Relaxed structures: GaAlN2

One point defect at a time was put into GaAlN2: Ga vacancy; Al interstitial; Li interstitial. The perfect cell has 36 atoms. Its lattice was held, and the atoms relaxed.

A neutral Al interstitial in GaAlN2 (P3m1), 36-atom cell, spin-polarized, relaxed in PBE (VASP):
37
Lattice="-4.7574 -2.7467 5.1425 0 -5.4934 -5.1425 4.7574 -2.7467 5.1425" pbc="T T T"
Al 0.093 -5.44 -3.656
Ga -0.602 -5.841 -1.601
Al -2.973 -7.21 -0.178
Al 3.075 -7.243 -0.216
Al 0.022 -1.955 -0.216
N -0.033 -5.513 0.13
Al 1.591 -4.575 0.093
Al 0.054 -7.451 0.247
Al -1.668 -4.467 0.247
N 3.142 -7.23 1.619
N 0.067 -1.904 1.619
N -3.054 -7.257 1.684
N 1.643 -4.545 1.986
N 0.059 -7.41 2.089
N -1.63 -4.484 2.089
Ga -1.621 -8.225 2.545
Ga -3.176 -5.531 2.545
Ga 0.008 -5.489 2.526
Ga 3.183 -5.53 2.526
Ga 1.56 -2.719 2.526
Ga 1.727 -8.249 2.584
Ga -1.523 -2.62 2.584
N -1.637 -8.178 4.494
N -3.143 -5.569 4.494
N 3.154 -5.53 4.502
N 1.545 -2.744 4.502
N 1.591 -8.13 4.6
N 0 -5.494 4.554
N -1.488 -2.797 4.6
Al -0.033 -7.3 5.106
Al -1.581 -4.619 5.106
Al 1.577 -4.583 5.071
N 0 -7.322 7.049
N -1.584 -4.579 7.049
N 1.585 -4.578 6.987
Ga 0.02 -5.482 7.649
N 0.05 -5.465 9.741

A neutral Li interstitial in GaAlN2 (P3m1), 36-atom cell, relaxed in PBE (VASP):
{"group": "R3m", "cell": {"a": 9.515, "c": 15.428}, "sites": [["Al", "9b", 0.1003, 0.5501, 0.4501], ["Al", "9b", 0.1103, 0.5552, 0.1114], ["Al", "9b", 0.1107, 0.2213, 0.1108], ["Ga", "9b", 0.2178, 0.4357, 0.2743], ["Ga", "9b", 0.2211, 0.1106, 0.2793], ["Ga", "9b", 0.2217, 0.4434, 0.6119], ["Li", "3a", 0, 0, 0.6994], ["N", "9b", 0.1095, 0.219, 0.6569], ["N", "9b", 0.1103, 0.2206, 0.3222], ["N", "9b", 0.1111, 0.2222, 0.9878], ["N", "9b", 0.2171, 0.1086, 0.1506], ["N", "9b", 0.2205, 0.1103, 0.8155], ["N", "9b", 0.2217, 0.4434, 0.1477]]}
